Relaxed structures: Sn2S3Se

In Sn2S3Se, one Se atom in 4 was replaced by Cl or Bi. All runs used one cell of 24 atoms, in which the atoms and the lattice relaxed.

Sn2S3Se (P2/m), relaxed in PBE+D3(BJ) (GPAW):
{"group": "P2/m", "cell": {"a": 6.416, "b": 3.709, "c": 11.733, "beta": 90.04}, "sites": [["S", "2m", 0.3327, 0, 0.6245], ["S", "2m", 0.3339, 0, 0.1245], ["S", "2n", 0.1669, 0.5, 0.8755], ["Se", "2n", 0.1661, 0.5, 0.3611], ["Sn", "1a", 0, 0, 0], ["Sn", "1c", 0, 0, 0.5], ["Sn", "1e", 0.5, 0.5, 0], ["Sn", "1h", 0.5, 0.5, 0.5]]}

Cl substituting for Se in Sn2S3Se (P2/m), 1 in 4, relaxed in PBE+D3(BJ) (GPAW) (doubtful):
24
Lattice="-6.4402 -3.7009 0.009 6.4402 -3.7009 -0.009 -0.0155 3.7009 11.7652" pbc="T T T"
Sn -3.219 -1.85 0.014
Sn 3.223 -1.85 0.001
S 1.071 -5.551 1.46
S -2.134 -3.701 1.473
S 4.306 -3.701 1.464
S 1.072 -1.85 1.462
Se 5.367 -1.85 4.199
Cl -1.093 -1.85 4.299
S 2.136 -3.723 4.383
S 2.136 0.022 4.383
Sn 3.21 -1.85 5.82
Sn 0.029 -3.771 5.924
Sn -3.312 -1.85 5.949
Sn 0.029 0.071 5.924
S -2.141 -3.681 7.307
S -2.141 -0.02 7.307
Se 1.051 -1.85 7.471
Se -5.38 -1.85 7.63
S -1.092 -1.85 10.298
S -4.309 0.004 10.304
S 2.131 -0.004 10.295
S -1.096 1.85 10.296
Sn -0.015 -3.7 11.76
Sn -0.015 -0.001 11.76

Bi substituting for Se in Sn2S3Se (P2/m), 1 in 4, spin-polarized, relaxed in PBE+D3(BJ) (GPAW):
24
Lattice="-6.4372 -3.6886 -0.0192 6.4372 -3.6886 0.0192 0.0357 3.6886 11.9397" pbc="T T T"
S 1.078 -5.533 1.473
S -2.168 -3.694 1.461
S 4.269 -3.683 1.48
S 1.092 -1.844 1.479
Bi -1.06 -1.844 3.869
Se 5.392 -1.844 4.35
S 2.149 -3.666 4.519
S 2.149 -0.023 4.519
Sn -3.177 -1.844 6.022
Sn 3.241 -1.844 5.962
Sn 0.019 -3.657 6.081
Sn 0.019 -0.031 6.081
S -2.154 -3.738 7.504
S -2.154 0.05 7.504
Se -5.333 -1.844 7.62
Se 1.166 -1.844 7.712
S -4.26 0.009 10.444
S -1.032 -1.844 10.455
S 2.177 -0.009 10.464
S -1.042 1.844 10.472
Sn 0.035 -3.685 11.938
Sn -3.186 -1.844 11.874
Sn 3.246 -1.844 11.936
Sn 0.035 -0.003 11.938
